Relaxed structures: ZrTiMoN3

In ZrTiMoN3, every Mo atom was replaced by V, Nb or Ru. Each began in the structure of ZrTiMoN3, and the atoms and the lattice relaxed within its symmetry.

ZrTiMoN3 (P312), relaxed in PBEsol (our DFT code):
{"group": "P312", "cell": {"a": 5.08, "c": 5.607}, "sites": [["Mo", "1b", 0, 0, 0.5], ["Mo", "1c", "1/3", "2/3", 0], ["N", "6l", 0.0058, 0.341, 0.2655], ["Ti", "1d", "1/3", "2/3", 0.5], ["Ti", "1f", "2/3", "1/3", 0.5], ["Zr", "1a", 0, 0, 0], ["Zr", "1e", "2/3", "1/3", 0]]}

ZrTiMoN3 (P312), relaxed in optB86b-vdW (VASP):
{"group": "P312", "cell": {"a": 5.112, "c": 5.637}, "sites": [["Mo", "1b", 0, 0, 0.5], ["Mo", "1c", "1/3", "2/3", 0], ["N", "6l", 0.0053, 0.3406, 0.2656], ["Ti", "1d", "1/3", "2/3", 0.5], ["Ti", "1f", "2/3", "1/3", 0.5], ["Zr", "1a", 0, 0, 0], ["Zr", "1e", "2/3", "1/3", 0]]}

ZrTiMoN3 (P312), relaxed in SCAN (VASP):
{"group": "P312", "cell": {"a": 5.123, "c": 5.624}, "sites": [["Mo", "1b", 0, 0, 0.5], ["Mo", "1c", "1/3", "2/3", 0], ["N", "6l", 0.0043, 0.3403, 0.2668], ["Ti", "1d", "1/3", "2/3", 0.5], ["Ti", "1f", "2/3", "1/3", 0.5], ["Zr", "1a", 0, 0, 0], ["Zr", "1e", "2/3", "1/3", 0]]}

ZrTiMoN3 (P312), relaxed in mBEEF (VASP):
{"group": "P312", "cell": {"a": 5.117, "c": 5.6}, "sites": [["Mo", "1b", 0, 0, 0.5], ["Mo", "1c", "1/3", "2/3", 0], ["N", "6l", 0.0042, 0.3405, 0.2668], ["Ti", "1d", "1/3", "2/3", 0.5], ["Ti", "1f", "2/3", "1/3", 0.5], ["Zr", "1a", 0, 0, 0], ["Zr", "1e", "2/3", "1/3", 0]]}

ZrTiMoN3 (P312), relaxed in HSE06 (our DFT code):
{"group": "P312", "cell": {"a": 5.097, "c": 5.588}, "sites": [["Mo", "1b", 0, 0, 0.5], ["Mo", "1c", "1/3", "2/3", 0], ["N", "6l", 0.0044, 0.3408, 0.2671], ["Ti", "1d", "1/3", "2/3", 0.5], ["Ti", "1f", "2/3", "1/3", 0.5], ["Zr", "1a", 0, 0, 0], ["Zr", "1e", "2/3", "1/3", 0]]}

ZrTiMoN3 (P312), relaxed in HISS (our DFT code):
{"group": "P312", "cell": {"a": 5.096, "c": 5.554}, "sites": [["Mo", "1b", 0, 0, 0.5], ["Mo", "1c", "1/3", "2/3", 0], ["N", "6l", 0.0034, 0.3404, 0.2685], ["Ti", "1d", "1/3", "2/3", 0.5], ["Ti", "1f", "2/3", "1/3", 0.5], ["Zr", "1a", 0, 0, 0], ["Zr", "1e", "2/3", "1/3", 0]]}

ZrTiVN3 (P312), spin-polarized, relaxed in PBEsol (our DFT code):
{"group": "P312", "cell": {"a": 5.135, "c": 5.362}, "sites": [["N", "6l", 0.0076, 0.3402, 0.2658], ["Ti", "1d", "1/3", "2/3", 0.5], ["Ti", "1f", "2/3", "1/3", 0.5], ["V", "1b", 0, 0, 0.5], ["V", "1c", "1/3", "2/3", 0], ["Zr", "1a", 0, 0, 0], ["Zr", "1e", "2/3", "1/3", 0]]}

ZrTiVN3 (P312), spin-polarized, relaxed in HSE06 (our DFT code):
{"group": "P312", "cell": {"a": 5.218, "c": 5.331}, "sites": [["N", "6l", 0.0029, 0.342, 0.263], ["Ti", "1d", "1/3", "2/3", 0.5], ["Ti", "1f", "2/3", "1/3", 0.5], ["V", "1b", 0, 0, 0.5], ["V", "1c", "1/3", "2/3", 0], ["Zr", "1a", 0, 0, 0], ["Zr", "1e", "2/3", "1/3", 0]]}

ZrTiNbN3 (P312), relaxed in PBEsol (our DFT code):
{"group": "P312", "cell": {"a": 5.183, "c": 5.585}, "sites": [["N", "6l", 0.0046, 0.3407, 0.2659], ["Nb", "1b", 0, 0, 0.5], ["Nb", "1c", "1/3", "2/3", 0], ["Ti", "1d", "1/3", "2/3", 0.5], ["Ti", "1f", "2/3", "1/3", 0.5], ["Zr", "1a", 0, 0, 0], ["Zr", "1e", "2/3", "1/3", 0]]}

ZrTiNbN3 (P312), relaxed in optB86b-vdW (VASP):
{"group": "P312", "cell": {"a": 5.227, "c": 5.625}, "sites": [["N", "6l", 0.0029, 0.3406, 0.2657], ["Nb", "1b", 0, 0, 0.5], ["Nb", "1c", "1/3", "2/3", 0], ["Ti", "1d", "1/3", "2/3", 0.5], ["Ti", "1f", "2/3", "1/3", 0.5], ["Zr", "1a", 0, 0, 0], ["Zr", "1e", "2/3", "1/3", 0]]}

ZrTiNbN3 (P312), relaxed in SCAN (VASP):
{"group": "P312", "cell": {"a": 5.231, "c": 5.588}, "sites": [["N", "6l", 0.0036, 0.3395, 0.267], ["Nb", "1b", 0, 0, 0.5], ["Nb", "1c", "1/3", "2/3", 0], ["Ti", "1d", "1/3", "2/3", 0.5], ["Ti", "1f", "2/3", "1/3", 0.5], ["Zr", "1a", 0, 0, 0], ["Zr", "1e", "2/3", "1/3", 0]]}

ZrTiNbN3 (P312), relaxed in mBEEF (VASP):
{"group": "P312", "cell": {"a": 5.224, "c": 5.565}, "sites": [["N", "6l", 0.0036, 0.3396, 0.2674], ["Nb", "1b", 0, 0, 0.5], ["Nb", "1c", "1/3", "2/3", 0], ["Ti", "1d", "1/3", "2/3", 0.5], ["Ti", "1f", "2/3", "1/3", 0.5], ["Zr", "1a", 0, 0, 0], ["Zr", "1e", "2/3", "1/3", 0]]}

ZrTiNbN3 (P312), relaxed in HSE06 (our DFT code):
{"group": "P312", "cell": {"a": 5.209, "c": 5.557}, "sites": [["N", "6l", 0.0041, 0.3398, 0.267], ["Nb", "1b", 0, 0, 0.5], ["Nb", "1c", "1/3", "2/3", 0], ["Ti", "1d", "1/3", "2/3", 0.5], ["Ti", "1f", "2/3", "1/3", 0.5], ["Zr", "1a", 0, 0, 0], ["Zr", "1e", "2/3", "1/3", 0]]}

ZrTiNbN3 (P312), relaxed in HISS (our DFT code):
{"group": "P312", "cell": {"a": 5.218, "c": 5.508}, "sites": [["N", "6l", 0.0034, 0.3389, 0.2678], ["Nb", "1b", 0, 0, 0.5], ["Nb", "1c", "1/3", "2/3", 0], ["Ti", "1d", "1/3", "2/3", 0.5], ["Ti", "1f", "2/3", "1/3", 0.5], ["Zr", "1a", 0, 0, 0], ["Zr", "1e", "2/3", "1/3", 0]]}

ZrTiRuN3 (P312), relaxed in PBEsol (our DFT code):
{"group": "P312", "cell": {"a": 5.082, "c": 5.515}, "sites": [["N", "6l", 0.0012, 0.3409, 0.2649], ["Ru", "1b", 0, 0, 0.5], ["Ru", "1c", "1/3", "2/3", 0], ["Ti", "1d", "1/3", "2/3", 0.5], ["Ti", "1f", "2/3", "1/3", 0.5], ["Zr", "1a", 0, 0, 0], ["Zr", "1e", "2/3", "1/3", 0]]}

ZrTiRuN3 (P312), relaxed in HSE06 (our DFT code):
{"group": "P312", "cell": {"a": 5.171, "c": 5.392}, "sites": [["N", "6l", 0.0035, 0.3431, 0.2635], ["Ru", "1b", 0, 0, 0.5], ["Ru", "1c", "1/3", "2/3", 0], ["Ti", "1d", "1/3", "2/3", 0.5], ["Ti", "1f", "2/3", "1/3", 0.5], ["Zr", "1a", 0, 0, 0], ["Zr", "1e", "2/3", "1/3", 0]]}

ZrTiRuN3 (P312), relaxed in HISS (our DFT code):
{"group": "P312", "cell": {"a": 5.213, "c": 5.315}, "sites": [["N", "6l", 0.0048, 0.3427, 0.261], ["Ru", "1b", 0, 0, 0.5], ["Ru", "1c", "1/3", "2/3", 0], ["Ti", "1d", "1/3", "2/3", 0.5], ["Ti", "1f", "2/3", "1/3", 0.5], ["Zr", "1a", 0, 0, 0], ["Zr", "1e", "2/3", "1/3", 0]]}
